Relaxed structures: FeCoNi4

In FeCoNi4, every Ni atom was replaced by Mn, Pd or Pt. Each began in the structure of FeCoNi4, and the atoms and the lattice relaxed within its symmetry.

FeCoNi4 (P21/m), spin-polarized, relaxed in PBEsol:
{"group": "P2_1/m", "cell": {"a": 4.269, "b": 4.909, "c": 6.018, "beta": 90.0}, "sites": [["Co", "2a", 0, 0, 0], ["Fe", "2e", 0.1671, 0.25, 0.666], ["Ni", "2e", 0.1676, 0.75, 0.6646], ["Ni", "2e", 0.4997, 0.75, 0.9991], ["Ni", "4f", 0.3321, 0.0005, 0.3315]]}

FeCoPd4 (P21/m), spin-polarized, relaxed in PBEsol:
{"group": "P2_1/m", "cell": {"a": 4.643, "b": 5.363, "c": 6.538, "beta": 90.12}, "sites": [["Co", "2a", 0, 0, 0], ["Fe", "2e", 0.1631, 0.25, 0.6733], ["Pd", "2e", 0.1683, 0.75, 0.6761], ["Pd", "2e", 0.4867, 0.25, 0.9942], ["Pd", "4f", 0.322, 0.502, 0.3346]]}

FeCoPt4 (P21/m), spin-polarized, relaxed in PBEsol:
{"group": "P2_1/m", "cell": {"a": 4.68, "b": 5.405, "c": 6.599, "beta": 90.29}, "sites": [["Co", "2a", 0, 0, 0], ["Fe", "2e", 0.165, 0.25, 0.6715], ["Pt", "2e", 0.1666, 0.75, 0.6722], ["Pt", "2e", 0.4855, 0.25, 0.9957], ["Pt", "4f", 0.3229, 0.5019, 0.3314]]}

FeCoMn4 (P21/m), held on the lattice of FeCoNi4, spin-polarized, relaxed in r2SCAN (doubtful):
{"group": "P2_1/m", "cell": {"a": 4.309, "b": 4.935, "c": 6.076, "beta": 90.22}, "sites": [["Co", "2a", 0, 0, 0], ["Fe", "2e", 0.1616, 0.25, 0.6651], ["Mn", "2e", 0.1646, 0.75, 0.6786], ["Mn", "2e", 0.4968, 0.25, 0.9981], ["Mn", "4f", 0.3344, 0.5009, 0.3299]]}

FeCoMn4 (P21/m), held on the lattice of FeCoNi4, spin-polarized, relaxed in PBEsol (doubtful):
{"group": "P2_1/m", "cell": {"a": 4.269, "b": 4.909, "c": 6.018, "beta": 90.0}, "sites": [["Co", "2a", 0, 0, 0], ["Fe", "2e", 0.1702, 0.25, 0.6695], ["Mn", "2e", 0.167, 0.75, 0.6655], ["Mn", "2e", 0.4964, 0.25, 0.998], ["Mn", "4f", 0.3254, 0.5001, 0.3325]]}
